Relaxed structures: TiNb3CN3

In TiNb3CN3, every Nb atom was replaced by Ru, Ta or W. Each began in the structure of TiNb3CN3, and the atoms and the lattice relaxed within its symmetry.

TiRu3CN3 (P3m1), unstable to distortion according to a learned potential, relaxed in r2SCAN (VASP):
{"group": "P3m1", "cell": {"a": 3.016, "c": 10.408}, "sites": [["C", "1a", 0, 0, 0.9965], ["N", "1a", 0, 0, 0.4844], ["N", "1b", "1/3", "2/3", 0.7268], ["N", "1c", "2/3", "1/3", 0.2343], ["Ru", "1b", "1/3", "2/3", 0.3795], ["Ru", "1c", "2/3", "1/3", 0.6481], ["Ru", "1c", "2/3", "1/3", 0.9023], ["Ti", "1b", "1/3", "2/3", 0.1279]]}

TiRu3CN3 (P3m1), unstable to distortion according to a learned potential, relaxed in PBEsol (Quantum ESPRESSO):
{"group": "P3m1", "cell": {"a": 2.973, "c": 10.419}, "sites": [["C", "1a", 0, 0, 0.997], ["N", "1a", 0, 0, 0.4839], ["N", "1b", "1/3", "2/3", 0.7305], ["N", "1c", "2/3", "1/3", 0.2348], ["Ru", "1b", "1/3", "2/3", 0.3776], ["Ru", "1c", "2/3", "1/3", 0.6489], ["Ru", "1c", "2/3", "1/3", 0.901], ["Ti", "1b", "1/3", "2/3", 0.1263]]}

TiTa3CN3 (P3m1), unstable to distortion according to a learned potential, relaxed in PBEsol (Quantum ESPRESSO):
{"group": "P3m1", "cell": {"a": 3.015, "c": 10.659}, "sites": [["C", "1a", 0, 0, 0.0074], ["N", "1a", 0, 0, 0.497], ["N", "1b", "1/3", "2/3", 0.7502], ["N", "1c", "2/3", "1/3", 0.2491], ["Ta", "1b", "1/3", "2/3", 0.3734], ["Ta", "1c", "2/3", "1/3", 0.6199], ["Ta", "1c", "2/3", "1/3", 0.8887], ["Ti", "1b", "1/3", "2/3", 0.1142]]}

TiW3CN3 (P3m1), unstable to distortion according to a learned potential, relaxed in r2SCAN (VASP):
{"group": "P3m1", "cell": {"a": 2.927, "c": 10.954}, "sites": [["C", "1a", 0, 0, 0.0056], ["N", "1a", 0, 0, 0.4988], ["N", "1b", "1/3", "2/3", 0.754], ["N", "1c", "2/3", "1/3", 0.2401], ["Ti", "1b", "1/3", "2/3", 0.1136], ["W", "1b", "1/3", "2/3", 0.3652], ["W", "1c", "2/3", "1/3", 0.6307], ["W", "1c", "2/3", "1/3", 0.8919]]}

TiW3CN3 (P3m1), unstable to distortion according to a learned potential, relaxed in PBEsol (Quantum ESPRESSO):
{"group": "P3m1", "cell": {"a": 2.909, "c": 10.877}, "sites": [["C", "1a", 0, 0, 0.0058], ["N", "1a", 0, 0, 0.4985], ["N", "1b", "1/3", "2/3", 0.7536], ["N", "1c", "2/3", "1/3", 0.241], ["Ti", "1b", "1/3", "2/3", 0.1138], ["W", "1b", "1/3", "2/3", 0.3657], ["W", "1c", "2/3", "1/3", 0.63], ["W", "1c", "2/3", "1/3", 0.8915]]}

TiRu3CN3 (P3m1), held on the lattice of TiNb3CN3, relaxed in r2SCAN (VASP):
{"group": "P3m1", "cell": {"a": 3.051, "c": 10.655}, "sites": [["C", "1a", 0, 0, 0.9976], ["N", "1a", 0, 0, 0.4774], ["N", "1b", "1/3", "2/3", 0.7232], ["N", "1c", "2/3", "1/3", 0.2333], ["Ru", "1b", "1/3", "2/3", 0.3787], ["Ru", "1c", "2/3", "1/3", 0.6502], ["Ru", "1c", "2/3", "1/3", 0.91], ["Ti", "1b", "1/3", "2/3", 0.1297]]}

TiRu3CN3 (P3m1), held on the lattice of TiNb3CN3, relaxed in PBEsol (Quantum ESPRESSO):
{"group": "P3m1", "cell": {"a": 3.021, "c": 10.623}, "sites": [["C", "1a", 0, 0, 0.9983], ["N", "1a", 0, 0, 0.4763], ["N", "1b", "1/3", "2/3", 0.7254], ["N", "1c", "2/3", "1/3", 0.2342], ["Ru", "1b", "1/3", "2/3", 0.3769], ["Ru", "1c", "2/3", "1/3", 0.6513], ["Ru", "1c", "2/3", "1/3", 0.9096], ["Ti", "1b", "1/3", "2/3", 0.128]]}
